Relaxed structures from a DFT study of Sb on B's site in BN (F-43m)

They can include metastable forms and reference structures, such as a clean host or a free molecule. Learned potentials proposed many of the starting structures, and made any amorphous part.

A periodic cell (B139N140Sb, charge +1, atomic moments summing to 0.7 μB), relaxed in r2SCAN:
280
Lattice="0 -10.829 -7.2194 10.829 7.2194 0 7.2194 0 10.829" pbc="T T T"
N 2.77 -8.063 -6.311
N 1.181 -9.731 -6.12
N 9.73 -4.788 -6.122
B 3.643 -9.011 -5.396
B 1.825 -7.188 -5.405
B 5.416 -7.219 -5.409
B 7.192 -5.428 -5.403
B 8.957 -3.638 -5.35
B 10.859 -1.737 -5.349
N 2.767 -9.922 -4.452
N 0.915 -8.075 -4.469
N 4.524 -8.115 -4.499
N 2.718 -6.303 -4.506
N 6.308 -6.321 -4.502
N 4.516 -4.506 -4.511
N 8.078 -4.522 -4.468
N 6.315 -2.704 -4.512
N 9.932 -2.713 -4.505
B 1.82 -9.011 -3.581
B 3.615 -7.211 -3.603
B 7.216 -7.224 -3.601
B 1.808 -5.409 -3.607
B 5.41 -5.41 -3.604
B 9.013 -5.43 -3.58
B 3.614 -3.608 -3.611
B 7.197 -3.608 -3.589
B 10.829 -3.611 -3.598
B 9.02 -1.799 -3.601
B 10.831 0.024 -3.588
N 2.712 -8.111 -2.697
N 6.319 -8.122 -2.701
N 4.512 -6.311 -2.705
N 8.116 -6.323 -2.696
N 2.711 -4.511 -2.707
N 6.307 -4.507 -2.698
N 9.925 -4.515 -2.704
N 4.516 -2.707 -2.708
N 8.118 -2.705 -2.704
N 11.73 -2.705 -2.708
N 6.318 -0.902 -2.708
N 9.924 -0.897 -2.704
N 8.119 0.899 -2.709
N 11.732 0.917 -2.696
B 3.609 -9.02 -1.805
B 5.415 -7.21 -1.809
B 3.611 -5.412 -1.802
B 7.216 -5.407 -1.804
B 10.83 -5.418 -1.802
B 1.81 -3.625 -1.807
B 5.414 -3.608 -1.8
B 9.023 -3.607 -1.802
B 12.628 -3.611 -1.81
B 3.627 -1.811 -1.808
B 7.218 -1.802 -1.802
B 10.825 -1.801 -1.804
B 5.419 -0.001 -1.806
B 9.02 0.001 -1.803
B 12.632 0.009 -1.798
B 7.215 1.798 -1.808
B 10.825 1.806 -1.8
N 1.026 -1.027 -1.024
N 4.506 -8.11 -0.913
N 8.126 -8.119 -0.906
N 2.705 -6.31 -0.9
N 6.317 -6.3 -0.915
N 9.929 -6.318 -0.904
N 4.516 -4.513 -0.9
N 8.123 -4.508 -0.904
N 11.73 -4.513 -0.906
N 2.733 -2.733 -0.9
N 6.318 -2.706 -0.9
N 9.926 -2.704 -0.904
N 13.52 -2.705 -0.92
N 4.517 -0.905 -0.901
N 8.12 -0.902 -0.901
N 11.726 -0.897 -0.905
N 6.315 0.898 -0.902
N 9.922 0.903 -0.901
N 8.113 2.697 -0.905
N 11.729 2.707 -0.899
N 9.919 4.496 -0.903
B 5.401 -9.007 -0.032
B 3.604 -7.21 -0.004
B 7.222 -7.189 -0.03
B 5.417 -5.407 -0.004
B 9.029 -5.409 -0.004
B 12.631 -5.418 -0.006
B 3.625 -3.624 0.005
B 7.222 -3.607 0.001
B 10.829 -3.607 -0.004
B 14.408 -3.61 -0.033
B 1.857 -1.86 0.004
B 5.42 -1.808 0.004
B 9.024 -1.803 0
B 12.623 -1.801 -0.009
B 3.627 -0.003 0.004
B 7.218 -0.003 0.002
B 10.824 0.002 0
B 5.412 1.798 0
B 9.017 1.798 0.001
B 12.632 1.805 0.004
B 7.188 3.578 0
B 10.825 3.593 0.004
B 8.945 5.314 0.016
N 6.313 -8.063 0.843
N 15.283 -2.7 0.84
N 4.506 -6.304 0.895
N 8.128 -6.309 0.896
N 11.732 -6.318 0.897
N 2.707 -4.514 0.906
N 6.321 -4.511 0.901
N 9.93 -4.508 0.898
N 13.529 -4.515 0.894
N 4.519 -2.712 0.907
N 8.124 -2.706 0.903
N 11.729 -2.705 0.897
N 2.722 -0.907 0.91
N 6.318 -0.905 0.906
N 9.925 -0.901 0.902
N 13.522 -0.893 0.892
N 4.515 0.899 0.908
N 8.117 0.899 0.905
N 11.726 0.905 0.903
N 6.301 2.69 0.906
N 9.919 2.7 0.907
N 8.062 4.452 0.909
N 11.73 4.497 0.91
B 7.205 -8.947 1.704
B 16.166 -3.593 1.702
B 5.405 -7.189 1.786
B 9.036 -7.209 1.795
B 7.225 -5.409 1.801
B 10.833 -5.409 1.798
B 5.421 -3.613 1.808
B 9.027 -3.608 1.802
B 12.629 -3.609 1.797
B 3.625 -1.817 1.816
B 7.222 -1.807 1.807
B 10.828 -1.803 1.802
B 14.408 -1.792 1.784
B 5.42 -0.006 1.812
B 9.022 -0.003 1.807
B 12.625 0.006 1.802
B 7.212 1.793 1.81
B 10.825 1.799 1.81
B 14.435 1.809 1.806
B 9.006 3.574 1.823
B 12.639 3.595 1.816
B 1.906 0.015 1.884
B 10.81 5.313 1.883
N 6.121 -9.731 2.429
N 8.125 -8.12 2.705
N 6.319 -6.313 2.701
N 9.935 -6.309 2.702
N 4.513 -4.514 2.707
N 8.127 -4.511 2.705
N 11.734 -4.509 2.703
N 15.339 -4.512 2.704
N 6.322 -2.711 2.709
N 9.929 -2.706 2.705
N 13.532 -2.704 2.699
N 4.521 -0.909 2.717
N 8.122 -0.905 2.709
N 11.73 -0.901 2.705
N 15.298 -0.857 2.691
N 6.316 0.896 2.714
N 9.924 0.899 2.71
N 13.524 0.913 2.705
N 8.112 2.691 2.719
N 11.729 2.7 2.715
N 13.539 4.507 2.711
N 11.73 6.315 2.709
N 9.918 4.452 2.766
B 9.127 -8.947 3.626
B 7.225 -7.206 3.605
B 10.862 -7.188 3.608
B 5.415 -5.413 3.608
B 9.031 -5.409 3.605
B 12.638 -5.408 3.606
B 7.223 -3.612 3.608
B 10.832 -3.607 3.605
B 14.427 -3.609 3.604
B 5.421 -1.813 3.614
B 9.026 -1.807 3.608
B 12.631 -1.802 3.606
B 16.178 -1.737 3.577
B 3.641 -0.003 3.642
B 7.221 -0.006 3.613
B 10.829 -0.002 3.61
B 14.417 0.022 3.604
B 5.423 1.804 3.62
B 9.022 1.793 3.618
B 12.63 1.804 3.612
B 10.827 3.578 3.641
B 14.442 3.604 3.613
B 12.641 5.404 3.619
Sb 17.959 -3.519 3.7
N 8.129 -6.313 4.509
N 11.75 -6.3 4.513
N 6.319 -4.515 4.509
N 9.932 -4.51 4.509
N 13.537 -4.51 4.511
N 4.513 -2.714 4.511
N 8.125 -2.711 4.511
N 11.734 -2.706 4.509
N 15.333 -2.712 4.502
N 6.321 -0.908 4.515
N 9.928 -0.905 4.511
N 13.534 -0.899 4.508
N 17.154 -0.893 4.502
N 4.528 0.902 4.53
N 8.122 0.896 4.517
N 11.732 0.899 4.513
N 15.339 0.905 4.509
N 9.926 2.689 4.528
N 13.537 2.704 4.512
N 11.733 4.505 4.518
N 13.539 6.311 4.516
B 7.221 -5.415 5.411
B 10.838 -5.403 5.415
B 5.414 -3.616 5.41
B 9.028 -3.612 5.409
B 12.634 -3.605 5.414
B 7.221 -1.812 5.411
B 10.833 -1.805 5.409
B 14.43 -1.799 5.415
B 5.421 -0.004 5.418
B 9.028 -0.004 5.413
B 12.636 0 5.411
B 16.24 0.009 5.416
B 7.223 1.805 5.415
B 10.832 1.796 5.418
B 14.438 1.804 5.414
B 9.027 3.605 5.419
B 12.637 3.605 5.417
B 14.439 5.405 5.413
N 8.124 -4.518 6.31
N 6.316 -2.715 6.311
N 9.931 -2.71 6.312
N 8.124 -0.907 6.314
N 11.738 -0.903 6.31
N 15.342 -0.903 6.313
N 6.319 0.903 6.317
N 9.932 0.898 6.316
N 13.538 0.9 6.314
N 17.146 0.905 6.317
N 11.733 2.703 6.317
N 15.341 2.704 6.315
N 13.537 4.507 6.316
N 15.337 6.311 6.31
B 7.217 -3.627 7.203
B 9.031 -1.813 7.203
B 12.636 -1.802 7.218
B 7.222 -0.002 7.204
B 10.846 -0.001 7.205
B 14.438 0 7.218
B 9.035 1.81 7.207
B 12.638 1.804 7.216
B 16.239 1.802 7.217
B 10.834 3.61 7.215
B 14.437 3.604 7.215
B 16.235 5.402 7.204
N 8.123 -2.735 8.097
N 6.312 -0.906 8.107
N 9.954 -0.906 8.098
N 8.125 0.905 8.109
N 11.738 0.902 8.118
N 9.932 2.708 8.118
N 13.537 2.704 8.118
N 17.142 2.702 8.119
N 15.339 4.507 8.118
B 7.217 -1.86 8.971
B 9.08 0 8.972
B 10.845 1.812 9.015
B 12.635 3.609 9.016
B 16.233 3.594 9.015
B 14.429 5.407 9.013
N 9.943 0.906 9.927
N 11.739 2.711 9.923
N 13.532 4.509 9.921

A periodic cell (B63N64Sb, charge +2), relaxed in HSE06:
128
Lattice="-7.2194 0 7.2194 0 7.2194 7.2194 -7.2194 7.2194 0" pbc="T T T"
B -1.879 1.879 0
B -3.61 3.609 0.005
B -5.341 5.339 0
B -3.62 1.813 1.815
B -5.406 3.599 1.815
B -1.813 3.62 1.815
B -3.599 5.405 1.815
B -7.219 5.341 1.879
B -9.097 7.218 1.879
B -5.342 7.219 1.879
B -7.219 9.097 1.879
N -2.708 2.708 2.708
N -4.511 4.51 2.708
N -6.317 6.317 2.71
N -8.121 8.121 2.71
B -3.609 0.003 3.61
B -5.406 1.812 3.601
B -1.813 1.813 3.621
B -7.215 3.61 3.61
B -3.61 3.609 3.611
B -0.004 3.609 3.61
B -9.027 5.411 3.628
B -5.406 5.406 3.621
B -1.813 5.406 3.601
B -7.219 7.219 3.627
B -3.61 7.215 3.61
B -5.412 9.027 3.628
N -4.511 2.708 4.511
N -6.315 4.512 4.512
N -2.708 4.511 4.511
N -8.122 6.316 4.513
N -4.512 6.314 4.512
N -9.926 8.124 4.512
N -6.317 8.121 4.513
N -8.124 9.926 4.512
B -1.879 7.222 5.341
B -7.216 12.559 5.342
B -3.6 1.812 5.408
B -9.028 3.627 5.412
B -5.406 3.619 5.408
B -1.813 3.599 5.408
B -10.811 5.41 5.412
B -7.216 5.417 5.418
B -3.619 5.406 5.408
B -9.021 7.222 5.418
B -5.417 7.216 5.418
B -7.222 9.021 5.418
B -3.628 9.027 5.412
B -5.411 10.81 5.412
N -6.318 2.71 6.317
N -8.122 4.514 6.316
N -4.513 4.512 6.314
N -9.925 6.316 6.316
N -6.317 6.317 6.316
N -2.709 6.318 6.317
N -11.729 8.12 6.317
N -8.121 8.121 6.316
N -4.514 8.121 6.316
N -9.926 9.925 6.314
N -6.317 9.924 6.316
N -8.12 11.728 6.317
B -7.22 3.626 7.22
B -3.61 3.609 7.216
B -9.021 5.417 7.223
B -5.418 5.417 7.217
B -10.813 7.218 7.221
B -7.219 7.219 7.22
B -3.626 7.219 7.22
B -9.021 9.02 7.217
B -5.417 9.021 7.223
B -12.561 9.097 7.222
B -7.219 10.812 7.221
B -9.097 12.56 7.222
N -8.122 2.71 8.12
N -9.926 4.512 8.123
N -6.317 4.514 8.121
N -11.728 6.316 8.12
N -8.121 6.317 8.12
N -4.514 6.317 8.12
N -9.924 8.121 8.121
N -6.317 8.121 8.12
N -2.71 8.121 8.12
N -8.121 9.924 8.121
N -4.512 9.925 8.123
N -11.704 9.953 8.122
N -9.953 11.704 8.122
N -6.317 11.727 8.12
N -13.372 8.286 8.289
N -8.285 13.371 8.289
B -5.412 3.627 9.028
B -7.222 5.417 9.022
B -3.627 5.411 9.028
B -9.021 7.216 9.022
B -5.417 7.222 9.022
B -10.812 9.026 9.028
B -7.216 9.021 9.022
B -9.027 10.811 9.028
N -8.124 4.512 9.925
N -9.926 6.314 9.925
N -6.317 6.316 9.923
N -8.122 8.121 9.923
N -4.513 8.124 9.925
N -9.926 9.926 9.924
N -6.314 9.925 9.925
N -11.732 11.731 9.925
N -11.704 8.123 9.953
N -13.535 9.953 9.953
N -8.123 11.703 9.953
N -9.954 13.534 9.953
B -5.411 5.41 10.812
B -7.219 7.219 10.814
B -9.028 9.027 10.812
B -10.829 10.828 10.829
N -8.12 6.318 11.728
N -9.954 8.123 11.702
N -6.318 8.12 11.728
N -11.732 9.926 11.73
N -8.124 9.954 11.702
N -13.534 11.703 11.702
N -9.926 11.732 11.73
N -11.704 13.534 11.703
B -7.222 9.098 12.561
B -12.56 14.435 12.561
N -8.291 8.292 13.369
N -13.367 13.366 13.37
N -9.955 9.954 13.533
N -11.703 11.703 13.533
Sb -7.218 7.217 14.432

A periodic cell (B63N64Sb, charge +1, net moment 1 μB), relaxed in HSE06:
128
Lattice="-7.2194 0 7.2194 0 7.2194 7.2194 -7.2194 7.2194 0" pbc="T T T"
B -3.614 3.615 0.002
B -5.368 5.369 0.005
Sb -0.095 0.097 0.097
B -5.405 3.598 1.81
B -3.597 5.406 1.81
N -2.702 2.703 2.703
N -4.507 4.508 2.705
N -6.315 6.316 2.703
N -8.112 8.113 2.713
B -5.405 1.808 3.6
B -7.217 3.61 3.611
B -3.605 3.606 3.608
B -9.029 5.408 3.63
B -5.406 5.407 3.615
B -1.807 5.406 3.6
B -10.833 7.219 3.616
B -7.215 7.216 3.621
B -3.609 7.218 3.611
B -9.023 9.024 3.615
B -5.407 9.03 3.63
B -7.218 10.834 3.616
N -4.507 2.705 4.508
N -6.311 4.511 4.511
N -2.704 4.508 4.508
N -8.119 6.314 4.513
N -4.51 6.312 4.511
N -9.923 8.121 4.51
N -6.313 8.12 4.513
N -8.12 9.924 4.51
B -5.368 0.002 5.372
B -9.029 3.629 5.409
B -5.406 3.613 5.409
B -10.821 5.416 5.418
B -7.214 5.415 5.416
B -3.612 5.407 5.409
B -9.019 7.22 5.416
B -5.414 7.215 5.416
B -10.816 9.027 5.408
B -7.219 9.02 5.416
B -3.628 9.03 5.409
B -9.026 10.817 5.408
B -5.415 10.822 5.418
B -7.22 12.588 5.372
N -6.315 2.705 6.316
N -8.119 4.514 6.314
N -4.51 4.511 6.312
N -9.922 6.317 6.317
N -6.315 6.316 6.315
N -2.704 6.316 6.316
N -11.718 8.125 6.316
N -8.119 8.12 6.316
N -4.513 8.12 6.314
N -9.923 9.924 6.312
N -6.316 9.923 6.317
N -8.123 11.718 6.316
B -7.215 3.62 7.218
B -3.608 3.61 7.219
B -9.019 5.415 7.221
B -5.413 5.415 7.217
B -10.813 7.219 7.221
B -7.217 7.218 7.219
B -3.619 7.216 7.218
B -9.02 9.021 7.218
B -5.414 9.02 7.221
B -12.54 9.093 7.235
B -7.218 10.814 7.221
B -9.091 12.541 7.234
N -8.112 2.715 8.113
N -9.923 4.511 8.121
N -6.313 4.514 8.12
N -11.718 6.316 8.125
N -8.119 6.316 8.12
N -4.513 6.314 8.12
N -9.922 8.123 8.123
N -6.315 8.12 8.12
N -2.713 8.113 8.113
N -8.122 9.923 8.123
N -4.509 9.924 8.121
N -11.69 9.967 8.124
N -9.965 11.692 8.124
N -6.315 11.719 8.125
N -13.27 8.307 8.307
N -8.305 13.272 8.305
B -9.023 3.614 9.026
B -5.406 3.629 9.032
B -7.218 5.415 9.022
B -3.627 5.408 9.032
B -9.02 7.216 9.023
B -5.414 7.22 9.022
B -10.81 9.031 9.033
B -7.215 9.021 9.023
B -3.613 9.024 9.026
B -9.03 10.811 9.033
B -12.542 7.232 9.093
B -14.412 9.081 9.082
B -7.231 12.544 9.093
B -9.08 14.413 9.083
N -8.12 4.511 9.924
N -9.923 6.313 9.924
N -6.316 6.317 9.923
N -8.122 8.123 9.923
N -4.51 8.121 9.924
N -9.927 9.928 9.928
N -6.311 9.924 9.924
N -11.734 11.736 9.933
N -11.69 8.124 9.966
N -13.529 9.961 9.96
N -8.123 11.692 9.966
N -9.959 13.53 9.96
B -5.415 5.416 10.824
B -7.218 7.219 10.816
B -9.03 9.032 10.812
B -10.832 10.833 10.834
N -8.124 6.316 11.719
N -9.966 8.125 11.691
N -6.315 8.125 11.719
N -11.735 9.933 11.735
N -8.123 9.967 11.691
N -13.538 11.72 11.719
N -9.932 11.736 11.735
N -11.719 13.539 11.72
B -9.092 7.233 12.544
B -7.232 9.092 12.545
N -8.307 8.307 13.273
N -13.422 13.422 13.426
N -9.959 9.96 13.529
N -11.718 11.719 13.539
B -9.08 9.081 14.415

A periodic cell (B63N64Sb), relaxed in HSE06:
128
Lattice="-7.2194 0 7.2194 0 7.2194 7.2194 -7.2194 7.2194 0" pbc="T T T"
B -5.388 5.388 0.006
Sb -0.166 0.168 0.168
N -2.702 2.702 2.702
N -4.508 4.507 2.703
N -6.318 6.318 2.696
N -8.118 8.117 2.736
B -7.22 3.611 3.611
B -3.605 3.604 3.606
B -9.031 5.407 3.627
B -5.41 5.41 3.609
B -7.219 7.218 3.618
B -3.611 7.219 3.612
B -9.02 9.02 3.619
B -5.407 9.031 3.627
N -4.507 2.704 4.506
N -6.312 4.511 4.51
N -2.705 4.507 4.506
N -8.12 6.312 4.513
N -4.512 6.311 4.509
N -9.925 8.119 4.511
N -6.312 8.12 4.513
N -8.119 9.924 4.511
B -5.388 0.004 5.39
B -9.031 3.626 5.408
B -5.41 3.609 5.41
B -10.829 5.417 5.419
B -7.217 5.413 5.414
B -3.61 5.409 5.41
B -0.004 5.387 5.39
B -9.021 7.218 5.414
B -5.413 7.216 5.414
B -10.817 9.023 5.407
B -7.218 9.02 5.413
B -3.626 9.031 5.408
B -9.023 10.817 5.407
B -5.417 10.828 5.419
N -6.316 2.699 6.316
N -8.12 4.514 6.311
N -4.512 4.511 6.31
N -9.922 6.316 6.315
N -6.316 6.315 6.315
N -2.701 6.316 6.315
N -11.71 8.125 6.311
N -8.12 8.119 6.315
N -4.515 8.12 6.311
N -9.923 9.922 6.31
N -6.316 9.921 6.315
N -8.126 11.71 6.311
B -7.217 3.617 7.219
B -3.611 3.611 7.22
B -9.021 5.413 7.219
B -5.413 5.412 7.217
B -10.815 7.218 7.22
B -7.217 7.217 7.218
B -3.618 7.217 7.219
B -9.022 9.022 7.217
B -5.413 9.02 7.219
B -12.524 9.083 7.24
B -7.219 10.815 7.219
B -9.083 12.525 7.239
N -8.116 2.737 8.116
N -9.924 4.511 8.119
N -6.312 4.514 8.119
N -11.71 6.311 8.125
N -8.12 6.316 8.119
N -4.515 6.312 8.119
N -9.922 8.123 8.122
N -6.316 8.119 8.119
N -2.737 8.115 8.116
N -8.123 9.921 8.122
N -4.512 9.924 8.119
N -11.684 9.975 8.123
N -9.975 11.684 8.123
N -6.312 11.71 8.125
N -13.196 8.301 8.297
N -8.302 13.2 8.296
B -9.019 3.616 9.021
B -5.406 3.626 9.033
B -10.817 5.405 9.024
B -7.218 5.412 9.022
B -3.627 5.405 9.033
B -9.022 7.216 9.023
B -5.413 7.217 9.022
B -10.813 9.034 9.035
B -7.217 9.022 9.023
B -3.617 9.019 9.021
B -9.034 10.813 9.034
B -5.406 10.816 9.024
B -12.527 7.239 9.082
B -14.419 9.057 9.058
B -7.239 12.529 9.081
B -9.06 14.417 9.06
N -8.119 4.511 9.924
N -9.923 6.311 9.922
N -6.316 6.316 9.921
N -8.123 8.123 9.921
N -4.512 8.119 9.924
N -9.929 9.929 9.928
N -6.312 9.922 9.922
N -11.737 11.737 9.936
N -11.684 8.123 9.975
N -13.527 9.958 9.957
N -8.124 11.685 9.974
N -9.959 13.527 9.958
B -9.023 5.405 10.818
B -5.417 5.417 10.831
B -7.219 7.218 10.817
B -9.034 9.034 10.814
B -5.406 9.023 10.819
B -14.435 10.833 10.835
B -10.835 10.834 10.836
B -10.835 14.435 10.836
N -8.126 6.311 11.71
N -9.975 8.123 11.684
N -6.312 8.125 11.71
N -11.737 9.935 11.736
N -8.124 9.974 11.684
N -13.541 11.727 11.727
N -9.936 11.737 11.736
N -11.727 13.54 11.727
B -9.082 7.238 12.529
B -7.238 9.081 12.529
N -8.3 8.298 13.202
N -9.959 9.958 13.526
N -11.726 11.726 13.54
N -13.459 13.458 13.461
B -9.058 9.058 14.42
B -10.834 10.833 14.437

A periodic cell (B63N64Sb, charge +2), relaxed in DD-RSH-CAM:
128
Lattice="-7.2194 0 7.2194 0 7.2194 7.2194 -7.2194 7.2194 0" pbc="T T T"
B -1.879 1.879 -0.001
B -3.61 3.609 0.005
B -3.62 1.813 1.815
B -5.406 3.599 1.815
B -1.813 3.62 1.815
B -3.599 5.405 1.815
B -7.22 5.341 1.879
B -9.097 7.218 1.88
B -5.341 7.219 1.88
B -7.219 9.097 1.879
N -2.708 2.708 2.708
N -4.51 4.51 2.708
N -6.317 6.317 2.71
N -8.121 8.121 2.71
B -3.609 0.003 3.61
B -5.406 1.813 3.601
B -1.813 1.813 3.621
B -7.216 3.609 3.61
B -3.61 3.609 3.612
B -0.003 3.609 3.61
B -9.027 5.411 3.628
B -5.406 5.405 3.621
B -1.813 5.406 3.601
B -7.219 7.219 3.627
B -3.61 7.215 3.61
B -5.412 9.027 3.628
N -4.511 2.708 4.511
N -6.315 4.512 4.512
N -2.708 4.51 4.51
N -8.122 6.317 4.513
N -4.512 6.314 4.512
N -9.926 8.124 4.512
N -6.317 8.121 4.513
N -8.124 9.926 4.512
B -7.216 12.559 5.342
B -3.6 1.812 5.408
B -9.028 3.628 5.412
B -5.406 3.619 5.407
B -1.813 3.599 5.407
B -10.811 5.411 5.412
B -7.216 5.417 5.418
B -3.619 5.406 5.408
B -9.021 7.222 5.419
B -5.418 7.216 5.419
B -7.222 9.021 5.418
B -3.628 9.027 5.412
B -5.411 10.81 5.412
N -6.318 2.71 6.317
N -8.122 4.514 6.316
N -4.513 4.512 6.314
N -9.924 6.316 6.316
N -6.317 6.317 6.316
N -2.71 6.318 6.317
N -11.729 8.12 6.317
N -8.121 8.121 6.316
N -4.514 8.121 6.316
N -9.926 9.925 6.314
N -6.317 9.924 6.316
N -8.12 11.728 6.317
B -7.22 3.626 7.22
B -3.61 3.609 7.217
B -9.021 5.417 7.223
B -5.418 5.417 7.217
B -10.813 7.218 7.221
B -7.219 7.219 7.22
B -3.626 7.219 7.221
B -9.021 9.02 7.217
B -5.417 9.021 7.224
B -12.561 9.097 7.223
B -7.219 10.812 7.221
B -9.097 12.559 7.223
B -5.341 12.559 7.219
N -8.122 2.711 8.12
N -9.926 4.512 8.123
N -6.317 4.514 8.12
N -11.728 6.316 8.12
N -8.121 6.317 8.12
N -4.514 6.317 8.12
N -9.924 8.121 8.12
N -6.317 8.121 8.12
N -2.71 8.121 8.12
N -8.121 9.923 8.12
N -4.512 9.926 8.123
N -11.705 9.953 8.121
N -9.953 11.704 8.121
N -6.317 11.727 8.12
N -13.373 8.286 8.289
N -8.285 13.371 8.288
B -5.412 3.627 9.028
B -7.222 5.417 9.022
B -3.627 5.411 9.028
B -9.021 7.215 9.022
B -5.417 7.222 9.022
B -10.812 9.026 9.028
B -7.216 9.021 9.022
B -9.027 10.811 9.028
N -8.124 4.512 9.925
N -9.926 6.314 9.925
N -6.317 6.316 9.923
N -8.121 8.121 9.923
N -4.513 8.124 9.925
N -9.926 9.925 9.924
N -6.314 9.925 9.925
N -11.732 11.732 9.924
N -11.704 8.122 9.952
N -13.535 9.953 9.952
N -8.123 11.704 9.952
N -9.954 13.535 9.953
B -5.411 5.411 10.812
B -7.219 7.219 10.813
B -9.027 9.027 10.811
B -10.829 10.828 10.829
N -8.121 6.317 11.728
N -9.954 8.123 11.702
N -6.318 8.12 11.728
N -11.732 9.925 11.731
N -8.124 9.954 11.702
N -13.535 11.703 11.702
N -9.926 11.732 11.73
N -11.704 13.534 11.703
B -9.099 7.222 12.56
B -7.223 9.098 12.561
B -12.559 14.435 12.561
N -8.291 8.291 13.369
N -13.368 13.366 13.371
N -9.954 9.954 13.533
N -11.703 11.703 13.533
Sb -7.218 7.217 14.432

A periodic cell (B63N64Sb, charge +1, net moment 1 μB), relaxed in DD-RSH-CAM:
128
Lattice="-7.2194 0 7.2194 0 7.2194 7.2194 -7.2194 7.2194 0" pbc="T T T"
B -3.613 3.614 0.001
B -5.368 5.369 0.005
Sb -0.097 0.1 0.099
B -5.405 3.598 1.81
B -3.597 5.406 1.81
N -2.702 2.703 2.703
N -4.507 4.508 2.705
N -6.316 6.317 2.703
N -8.113 8.114 2.715
B -5.405 1.808 3.6
B -7.218 3.61 3.611
B -3.605 3.606 3.608
B -9.029 5.408 3.63
B -5.406 5.407 3.615
B -1.807 5.406 3.6
B -10.833 7.219 3.616
B -7.216 7.217 3.621
B -3.609 7.219 3.611
B -9.023 9.024 3.616
B -5.407 9.03 3.63
B -7.217 10.834 3.616
N -4.507 2.705 4.508
N -6.311 4.511 4.51
N -2.705 4.508 4.508
N -8.119 6.314 4.514
N -4.51 6.312 4.51
N -9.923 8.121 4.511
N -6.313 8.12 4.514
N -8.12 9.924 4.51
B -9.029 3.629 5.41
B -5.406 3.614 5.409
B -10.821 5.416 5.418
B -7.214 5.415 5.416
B -3.613 5.407 5.409
B -12.587 7.221 5.371
B -9.019 7.22 5.416
B -5.414 7.215 5.416
B -10.816 9.027 5.408
B -7.219 9.02 5.416
B -3.628 9.03 5.41
B -9.026 10.817 5.408
B -5.415 10.822 5.418
B -7.22 12.588 5.372
N -6.315 2.705 6.316
N -8.119 4.514 6.314
N -4.51 4.511 6.312
N -9.922 6.317 6.317
N -6.315 6.316 6.315
N -2.704 6.316 6.316
N -11.717 8.125 6.316
N -8.119 8.12 6.316
N -4.513 8.12 6.314
N -9.923 9.924 6.312
N -6.316 9.923 6.316
N -8.123 11.718 6.316
B -7.215 3.621 7.218
B -9.019 5.415 7.222
B -5.413 5.415 7.217
B -10.813 7.219 7.221
B -7.217 7.218 7.219
B -3.619 7.216 7.218
B -9.02 9.021 7.218
B -5.414 9.02 7.222
B -12.54 9.093 7.236
B -10.828 10.829 7.22
B -7.218 10.813 7.221
B -9.091 12.541 7.235
N -8.112 2.717 8.113
N -9.923 4.511 8.121
N -6.313 4.515 8.12
N -11.717 6.316 8.125
N -8.119 6.316 8.12
N -4.513 6.314 8.12
N -9.921 8.123 8.122
N -6.315 8.12 8.12
N -2.715 8.114 8.114
N -8.121 9.922 8.122
N -4.51 9.924 8.121
N -11.69 9.967 8.124
N -9.965 11.692 8.124
N -6.315 11.718 8.125
N -13.27 8.305 8.304
N -8.303 13.272 8.302
B -9.023 3.614 9.026
B -5.407 3.629 9.032
B -7.219 5.415 9.022
B -3.627 5.408 9.032
B -9.02 7.216 9.023
B -5.414 7.22 9.022
B -10.809 9.031 9.033
B -7.215 9.021 9.023
B -3.613 9.024 9.026
B -9.03 10.81 9.033
B -12.541 7.233 9.093
B -14.413 9.081 9.082
B -7.231 12.543 9.092
B -9.08 14.414 9.082
N -8.12 4.511 9.924
N -9.923 6.313 9.924
N -6.316 6.317 9.923
N -8.121 8.123 9.922
N -4.51 8.121 9.924
N -9.927 9.928 9.928
N -6.312 9.924 9.924
N -11.734 11.736 9.932
N -11.69 8.124 9.966
N -13.529 9.96 9.959
N -8.123 11.692 9.966
N -9.958 13.531 9.959
B -5.415 5.416 10.824
B -7.218 7.219 10.816
B -9.03 9.031 10.812
B -10.832 10.833 10.834
N -8.124 6.316 11.719
N -9.965 8.124 11.691
N -6.315 8.125 11.719
N -11.734 9.932 11.735
N -8.123 9.966 11.692
N -13.538 11.72 11.719
N -9.931 11.736 11.735
N -11.719 13.539 11.72
B -9.091 7.234 12.544
B -7.233 9.092 12.544
N -8.305 8.305 13.274
N -13.424 13.424 13.427
N -9.958 9.959 13.53
N -11.718 11.719 13.539
B -9.079 9.081 14.416
